Hf2Ti3Ni3Ga (P63/mcm)

The starting structure is that of Ti5Ga4 (P63/mcm), with the Ga on one of its sites replaced by Ni, and the Ti on one of its sites replaced by Hf.

VASP relaxed the atoms and the lattice in PBE, with PBE PAW potentials (Ti_pv, Ni_pv, Ga_d, Hf_pv), a 520 eV cutoff, Gaussian smearing of 0.1 eV and 4×4×5 k-points along the computed cell's own vectors. The spins are collinear and spin–orbit coupling is left out, so no moment has an orbital part. An atom's moment is the part within a sphere round it, so the atoms' moments needn't add up to the cell's.

Computing times, on virtual CPUs of a shared server
Method | k-points | Work | Runs | Total CPU time
PBE (VASP) | 4×4×5 | 1 cell of 18 atoms, relaxed | 6 | 3.8 h
A total includes any relaxation, mostly from another method's geometry, and further runs for band edges, spin states, other properties or references, whose cells and meshes can differ.

A machine-learned potential finds that the relaxed structure, once disturbed, distorts and gains about 91 meV per atom or more. The PBE formation energy is against the pure elements, each relaxed by the same method, and has no fitted corrections. In a test on known compounds, such values lay typically 0.05 eV per atom from measured enthalpies, and over 0.18 in one case of ten. It doesn't show whether the crystal is stable against other compounds.

Property | Method and value
Net spin moment of the 18-atom cell | PBE gives 0.00 μB
Formation energy | PBE gives −0.233 eV/atom
Volume | PBE gives 16.04 Å³ per atom

In PBE the state given has no atom with a moment of 0.1 μB or more, and no gap or one of under 0.1 eV. Its spins started with sizes of 1.5 μB on Ni. The crystal was first relaxed from a start with parallel spins, and two other patterns of signs were then tried at that geometry. Both ended with much the same moments as the first. An order that wasn't tried may lie lower. The relaxation kept the symmetry of the atoms and their starting spins. Any distortions of under 0.02 Å were then averaged out.

The crystal is hexagonal, P63/mcm (No. 193), with a = 7.512 Å, c = 5.908 Å. These and the sites are of the conventional cell, and the computed one has 18 atoms.

Element | Site | Position | Spin moment in PBE (μB)
Ti | 6g | 0, 0.2931, 1/4 | 0.00
Ni | 6g | 0, 0.6199, 1/4 | 0.00
Ga | 2b | 0, 0, 0 | 0.00
Hf | 4d | 1/3, 2/3, 0 | 0.00